Relaxed structures: TiSnS4

Films of TiSnS4 were cut with (001) or (010) faces. Each has the bulk's composition, and bare surfaces. The in-plane lattice was held at the bulk's, and all atoms relaxed.

The (010) surface of TiSnS4 (P21/c), 9.2 Å film, relaxed in r2SCAN:
18
Lattice="6.1414 -0.0182 0 -0.0225 6.1436 0 0 0 20.9864" pbc="T T F"
S 3.081 5.943 5.869
S 1.221 0.512 6.278
Sn 0.23 3.805 7.497
Ti 2.831 0.612 7.984
S 3.913 2.694 8.131
S 4.958 5.77 8.497
S 1.063 1.9 9.415
S 1.845 5.032 9.409
Ti 0 0 10.493
Sn 3.059 3.063 10.493
S 4.274 1.094 11.577
S 5.056 4.226 11.572
S 1.161 0.355 12.49
S 2.206 3.432 12.855
Ti 3.287 5.514 13.003
Sn 5.889 2.321 13.49
S 4.898 5.614 14.709
S 3.037 0.182 15.117

The (010) surface of TiSnS4 (P21/c), 9.2 Å film, relaxed in PBEsol:
18
Lattice="6.0973 0 0 -0.0043 6.089 0 0 0 20.9864" pbc="T T F"
S 2.989 5.878 5.928
S 1.105 0.475 6.384
Sn 0.282 3.803 7.499
Ti 2.782 0.648 8.026
S 3.877 2.708 8.114
S 4.907 5.756 8.52
S 1.035 1.897 9.419
S 1.841 5.001 9.407
Ti 0 0 10.493
Sn 3.046 3.044 10.493
S 4.252 1.088 11.58
S 5.058 4.192 11.567
S 1.186 0.333 12.466
S 2.216 3.38 12.872
Ti 3.311 5.441 12.961
Sn 5.811 2.286 13.488
S 4.988 5.614 14.602
S 3.104 0.211 15.059
